Relaxed structures: Ta4V3Rh

In Ta4V3Rh, one Ta atom in 16 was replaced by Mo or W. All runs used one cell of 32 atoms, in which the atoms and the lattice relaxed.

Ta4V3Rh (P4/mmm), relaxed in r2SCAN:
{"group": "P4/mmm", "cell": {"a": 4.442, "c": 6.319}, "sites": [["Rh", "1d", 0.5, 0.5, 0.5], ["Ta", "4i", 0, 0.5, 0.247], ["V", "1a", 0, 0, 0], ["V", "1b", 0, 0, 0.5], ["V", "1c", 0.5, 0.5, 0]]}

Ta4V3Rh (P4/mmm), relaxed in PBEsol:
{"group": "P4/mmm", "cell": {"a": 4.413, "c": 6.276}, "sites": [["Rh", "1d", 0.5, 0.5, 0.5], ["Ta", "4i", 0, 0.5, 0.2467], ["V", "1a", 0, 0, 0], ["V", "1b", 0, 0, 0.5], ["V", "1c", 0.5, 0.5, 0]]}

Mo substituting for Ta in Ta4V3Rh (P4/mmm), 1 in 16, relaxed in r2SCAN:
32
Lattice="0 8.8389 0 -8.9008 0 0 4.4504 4.4194 6.3092" pbc="T T T"
V 0 0.039 0.024
V -6.694 2.21 0.016
V -2.207 2.21 0.016
V 0 4.381 0.024
V -6.683 6.629 0.001
V -2.217 6.629 0.001
Mo 0 2.21 1.516
Ta -4.45 2.21 1.566
Ta -6.671 4.418 1.563
Ta -2.229 4.418 1.563
Ta -4.45 6.629 1.553
Ta 0 6.629 1.561
Ta -6.671 8.84 1.563
Ta -2.229 8.84 1.563
V 0 4.371 3.122
V 0 8.887 3.122
V -4.45 4.428 3.156
Rh -2.208 6.629 3.159
Rh 2.208 6.629 3.159
V -4.45 8.83 3.156
Rh -6.663 11.049 3.158
Rh -2.238 11.049 3.158
Ta -4.45 6.629 4.733
Ta 0 11.049 4.733
Ta -2.228 4.419 4.756
Ta 2.228 4.419 4.756
Ta 0 6.629 4.76
Ta -2.228 8.839 4.756
Ta 2.228 8.839 4.756
Ta -4.45 11.049 4.759
V 0 4.419 6.3
V 0 8.839 6.3

Mo substituting for Ta in Ta4V3Rh (P4/mmm), 1 in 16, relaxed in PBEsol:
32
Lattice="0 8.7925 0 -8.8344 0 0 4.4172 4.3962 6.265" pbc="T T T"
V 0 0.03 0.021
V -6.643 2.198 0.014
V -2.191 2.198 0.014
V 0 4.366 0.021
V -6.632 6.594 0.001
V -2.203 6.594 0.001
Mo 0 2.198 1.507
Ta -6.624 4.394 1.55
Ta -2.21 4.394 1.55
Ta -4.417 6.594 1.54
Ta 0 6.594 1.547
Ta -6.624 8.795 1.55
Ta -2.21 8.795 1.55
Ta -4.417 2.198 1.551
V -4.417 4.402 3.134
V 0 4.354 3.104
Rh -2.195 6.594 3.137
Rh 2.195 6.594 3.137
V -4.417 8.787 3.134
V 0 8.835 3.104
Rh -6.618 10.991 3.135
Rh -2.216 10.991 3.135
Ta -2.212 4.396 4.724
Ta 2.212 4.396 4.724
Ta -4.417 6.594 4.708
Ta 0 6.594 4.727
Ta -2.212 8.793 4.724
Ta 2.212 8.793 4.724
Ta -4.417 10.991 4.727
Ta 0 10.991 4.703
V 0 4.396 6.257
V 0 8.793 6.257

W substituting for Ta in Ta4V3Rh (P4/mmm), 1 in 16, relaxed in r2SCAN:
32
Lattice="0 8.8492 0 -8.8929 0 0 4.4464 4.4246 6.3085" pbc="T T T"
V 0 0.031 0.019
V -6.688 2.212 0.016
V -2.205 2.212 0.016
V 0 4.394 0.019
W 0 2.212 1.525
Ta -4.446 2.212 1.565
Ta -6.672 4.421 1.561
Ta -2.221 4.421 1.561
Ta -4.446 6.637 1.554
Ta 0 6.637 1.56
Ta -6.672 8.852 1.561
Ta -2.221 8.852 1.561
V 0 4.385 3.127
V 0 8.889 3.127
Rh -6.664 2.212 3.154
Rh -2.229 2.212 3.154
V -4.446 4.431 3.155
Rh -2.21 6.637 3.158
Rh 2.21 6.637 3.158
V -4.446 8.843 3.155
Ta -4.446 6.637 4.744
Ta 0 11.062 4.733
Ta -2.226 4.424 4.753
Ta 2.226 4.424 4.753
Ta 0 6.637 4.758
Ta -2.226 8.85 4.753
Ta 2.226 8.85 4.753
Ta -4.446 11.062 4.757
V 0 4.423 6.304
V 0 8.851 6.304
V -2.229 11.062 6.308
V 2.229 11.062 6.308

W substituting for Ta in Ta4V3Rh (P4/mmm), 1 in 16, relaxed in PBEsol:
32
Lattice="0 8.8004 0 -8.8295 0 0 4.4148 4.4002 6.2654" pbc="T T T"
V 0 0.025 0.017
V -6.638 2.2 0.014
V -2.191 2.2 0.014
V 0 4.375 0.017
W 0 2.2 1.515
Ta -6.626 4.397 1.548
Ta -2.204 4.397 1.548
Ta -4.415 6.6 1.542
Ta 0 6.6 1.547
Ta -6.626 8.804 1.548
Ta -2.204 8.804 1.548
Ta -4.415 2.2 1.551
Rh -6.62 2.2 3.132
Rh -2.21 2.2 3.132
V -4.415 4.404 3.133
V 0 4.366 3.109
Rh -2.197 6.6 3.136
Rh 2.197 6.6 3.136
V -4.415 8.796 3.133
V 0 8.835 3.109
Ta -2.21 4.4 4.723
Ta 2.21 4.4 4.723
Ta -4.415 6.6 4.718
Ta 0 6.6 4.726
Ta -2.21 8.801 4.723
Ta 2.21 8.801 4.723
Ta -4.415 11.001 4.726
Ta 0 11.001 4.705
V 0 4.399 6.261
V 0 8.801 6.261
V -2.212 11.001 6.265
V 2.212 11.001 6.265
